Crystal record: SrHfP2 (R-3m)

The starting structure is that of EuP (Fm-3m), with Eu replaced by equal parts of Sr and Hf in one ordered arrangement.

How was it computed?
PBEsol: plane-wave DFT (our DFT code), gave the structure
SevenNet-l3i5: machine-learned potential, relaxed for itself
LAK: meta-GGA DFT (VASP), at the PBEsol geometry
LDA: plane-wave DFT (VASP), relaxed for itself

Computing times, on virtual CPUs of a shared Intel Xeon (Granite Rapids) server
Method | k-points | One run
PBEsol (our DFT code) | 12×12×12 | 62 s on 1 CPU
LDA (VASP) | 12×12×12 | not given
LAK (VASP) | 12×12×12 | not given
SevenNet-l3i5 | n/a | under 1 s on 1 CPU
One run is the wall time to compute the 4-atom cell from scratch, at fixed geometry with those k-points, plus any analysis of its bands, orbitals and charges, which differs between methods.

The density of states is a broadened average over interpolated bands, and can be 20% or more from the value at the Fermi level itself. The formation energy's elemental references include orthorhombic P. The k-mesh alone can make changes of about 3% in the density of states, so its trend here is hardly resolved.

Where are the atoms?
data_SrHfP2
_symmetry_space_group_name_H-M 'R-3m'
_symmetry_Int_Tables_number 166
_cell_length_a 3.851
_cell_length_b 3.851
_cell_length_c 20.422
_cell_angle_alpha 90
_cell_angle_beta 90
_cell_angle_gamma 120
loop_
_atom_site_label
_atom_site_fract_x
_atom_site_fract_y
_atom_site_fract_z
P1 0 0 0.2366
Sr1 0 0 0
Hf1 0 0 0.5

What is known of its stability?
At 0 K, PBEsol finds no imaginary vibration at the zone centre.

What does the calculation predict?
Property | PBEsol | SevenNet-l3i5 | LAK | LDA
Formation energy (eV/atom) | −1.238 | −1.158 | n/a | −1.271
Volume per atom (Å³) | 21.86 | 22.94 | n/a | 21.36
Bulk modulus (GPa) | 84 | 82 | n/a | n/a
Density of states at E_F (states/eV per atom) | 0.15 | n/a | 0.08 | 0.16
Shear modulus (GPa) | 54 | 43 | n/a | n/a
Highest phonon at Γ (cm⁻¹) | 326 | 304 | n/a | n/a

It has no band gap in PBEsol, and the states at the Fermi level are mainly P p and Hf d.